Relaxed structures: Ag2HgGeS3Te

In Ag2HgGeS3Te, a fraction x of the Ag atoms was replaced by Cu. Every composition used one cell of 8 atoms with 2 of these sites, and the atoms and the lattice relaxed.

Ag2HgGeS3Te (Cm), relaxed in r2SCAN-L (VASP):
{"group": "Cm", "cell": {"a": 8.402, "b": 8.075, "c": 7.185, "beta": 124.04}, "sites": [["Ag", "4b", 0.0192, 0.2031, 0.0003], ["Ge", "2a", 0.4587, 0.5, 0.46], ["Hg", "2a", 0.4658, 0, 0.4809], ["S", "2a", 0.3443, 0.5, 0.6753], ["S", "4b", 0.3721, 0.2773, 0.2343], ["Te", "2a", 0.3295, 0, 0.7538]]}

Ag2HgGeS3Te (Cm), relaxed in HSE12s (our DFT code):
{"group": "Cm", "cell": {"a": 8.323, "b": 8.067, "c": 7.262, "beta": 123.78}, "sites": [["Ag", "4b", 0.0034, 0.2168, 0.9986], ["Ge", "2a", 0.4617, 0.5, 0.4598], ["Hg", "2a", 0.4867, 0, 0.482], ["S", "2a", 0.3569, 0.5, 0.6826], ["S", "4b", 0.368, 0.2767, 0.2417], ["Te", "2a", 0.3326, 0, 0.734]]}

CuAgHgGeS3Te (P1), relaxed in PBEsol (our DFT code):
8
Lattice="0.1557 -5.6935 -0.0362 5.7889 0.0646 0.0297 -2.8441 2.7601 5.5268" pbc="T T T"
Cu 1.374 -4.405 -0.015
Te 3.119 -3.074 1.315
S 0.07 0.13 1.581
Hg 1.583 -1.463 2.926
Ge -1.309 1.264 2.972
S -0.07 -2.969 4.313
S 3.222 -0.001 4.363
Ag 1.69 1.631 5.519

CuAgHgGeS3Te (P1), relaxed in r2SCAN+D3(BJ) (our DFT code):
8
Lattice="0.1658 -5.6945 -0.0496 5.8225 0.0553 0.0325 -2.8627 2.778 5.5437" pbc="T T T"
Cu 1.386 -4.397 -0.005
Te 3.174 -3.081 1.312
S 0.07 0.151 1.636
Hg 1.598 -1.505 2.907
Ge -1.328 1.263 2.99
S -0.107 -2.974 4.304
S 3.244 -0.001 4.355
Ag 1.724 1.693 5.505

CuAgHgGeS3Te (P1), relaxed in r2SCAN-L (VASP):
8
Lattice="0.1581 -5.7779 -0.0445 5.9098 0.0663 0.0423 -2.8913 2.8087 5.5647" pbc="T T T"
Cu 1.403 -4.458 -0.005
Te 3.218 -3.145 1.332
S 0.062 0.164 1.631
Hg 1.626 -1.504 2.912
Ge -1.335 1.282 3.012
S -0.108 -3.029 4.328
S 3.321 0.01 4.389
Ag 1.743 1.696 5.548

CuAgHgGeS3Te (P1), relaxed in HSE12s (our DFT code):
8
Lattice="0.1704 -5.7373 -0.0341 5.8163 0.0508 0.0257 -2.8691 2.7847 5.6894" pbc="T T T"
Cu 1.414 -4.445 -0.021
Ag 4.569 -1.19 0.015
Te 3.148 -3.113 1.434
S 0.03 0.165 1.697
Hg 1.565 -1.459 2.959
Ge -1.326 1.287 3.076
S -0.057 -3.028 4.38
S 3.255 0.007 4.413

CuAgHgGeS3Te (P1), relaxed in HSE06 (VASP):
8
Lattice="0.166 -5.7443 -0.0355 5.8262 0.0557 0.0284 -2.869 2.7876 5.6555" pbc="T T T"
Cu 1.408 -4.447 -0.021
Ag 4.572 -1.182 0.017
Te 3.151 -3.118 1.409
S 0.035 0.167 1.674
Hg 1.576 -1.465 2.94
Ge -1.324 1.287 3.06
S -0.063 -3.026 4.367
S 3.263 0.009 4.405

Cu2HgGeS3Te (Cm), relaxed in r2SCAN+D3(BJ) (our DFT code):
{"group": "Cm", "cell": {"a": 8.01, "b": 7.961, "c": 6.648, "beta": 125.66}, "sites": [["Cu", "4b", 0.0009, 0.2225, 0.0001], ["Ge", "2a", 0.4619, 0.5, 0.4616], ["Hg", "2a", 0.4888, 0, 0.4696], ["S", "2a", 0.3814, 0.5, 0.7357], ["S", "4b", 0.3463, 0.2752, 0.2038], ["Te", "2a", 0.3543, 0, 0.7643]]}

Cu2HgGeS3Te (Cm), relaxed in r2SCAN-L (VASP):
{"group": "Cm", "cell": {"a": 8.108, "b": 8.078, "c": 6.7, "beta": 125.75}, "sites": [["Cu", "4b", 0.0012, 0.2227, 0.9996], ["Ge", "2a", 0.4615, 0.5, 0.4609], ["Hg", "2a", 0.489, 0, 0.4705], ["S", "2a", 0.3833, 0.5, 0.7371], ["S", "4b", 0.3457, 0.2768, 0.203], ["Te", "2a", 0.3532, 0, 0.7655]]}

Cu2HgGeS3Te (Cm), relaxed in HSE12s (our DFT code):
{"group": "Cm", "cell": {"a": 8.107, "b": 7.994, "c": 6.754, "beta": 125.56}, "sites": [["Cu", "4b", 0.4998, 0.2777, 0.9991], ["Ge", "2a", 0.463, 0.5, 0.4614], ["Hg", "2a", 0.4895, 0, 0.4736], ["S", "2a", 0.3764, 0.5, 0.7216], ["S", "4b", 0.3513, 0.2767, 0.2132], ["Te", "2a", 0.3497, 0, 0.7577]]}
